Crystal record: Ni2AgCu2 (I4mm)

This crystal was built from Co2AgCu2 (I4mm; itself made from Cu by substitution) by replacing Co by Ni.

Structure relaxed by PBEsol in the program VASP. Also run on that structure: SCAN+rVV10 (VASP). Relaxed separately: the machine-learned potential PET-OMat-S and r2SCAN (VASP).

Computing times, on virtual CPUs of a shared Intel Xeon server
Method | k-points | One run
PBEsol (VASP) | 13×13×13 | not given
SCAN+rVV10 (VASP) | 13×13×13 | not given
r2SCAN (VASP) | 13×13×13 | not given
PET-OMat-S | n/a | under 1 s on 1 CPU
PBEsol+DMFT (w2dynamics) | 16×16×16 | 9.8 min on 16 CPUs
One run is the wall time to compute the 5-atom cell from scratch, at fixed geometry with those k-points, plus any analysis of its bands, orbitals and charges, which differs between methods. DMFT's k-points and times are for primitive cells, which can have fewer atoms, and one run covers its bands and all the iterations of its loop.

SCAN+rVV10 is the meta-GGA SCAN with nonlocal correlation for dispersion forces. The density of states is a broadened average over interpolated bands, and can be 20% or more from the value at the Fermi level itself. Bulk Ni2AgCu2 was computed with parallel spins. At its relaxed geometry under PBEsol, the lower of two antiparallel starts ends within 15 meV per magnetic atom, so the true order is left open.

Property | PBEsol | PET-OMat-S | SCAN+rVV10 | r2SCAN
Formation energy (eV/atom) | 0.100 | 0.100 | n/a | 0.120
Spin moment per atom (μB) | 0.15 | n/a | 0.26 | 0.25
Volume per atom (Å³) | 12.03 | 12.55 | n/a | 12.29
Bulk modulus (GPa) | n/a | 144 | n/a | n/a
Density of states at E_F (states/eV per atom) | 0.98 | n/a | 0.67 | 0.73

It has no band gap in PBEsol, and the states at the Fermi level are mainly Ni d. Dynamical mean-field theory (PBEsol+DMFT in w2dynamics; U = 8.5 eV and J = 0.93 eV on Ni d) describes the paramagnet at 600 K. Such results depend on U and J. The paramagnet is a Fermi liquid. It has a mass enhancement of 2.1 and no large unscreened d moment.

At 0 K, PET-OMat-S finds no imaginary vibration in a supercell of 80 atoms. In PBEsol it is unstable against its elements.

data_Ni2AgCu2
_symmetry_space_group_name_H-M 'I4mm'
_symmetry_Int_Tables_number 107
_cell_length_a 2.62
_cell_length_b 2.62
_cell_length_c 17.52
_cell_angle_alpha 90
_cell_angle_beta 90
_cell_angle_gamma 90
loop_
_atom_site_label
_atom_site_fract_x
_atom_site_fract_y
_atom_site_fract_z
Ni1 0 0 0.9991
Ni2 0 0 0.5861
Cu1 0 0 0.8109
Cu2 0 0 0.4062
Ag1 0 0 0.1977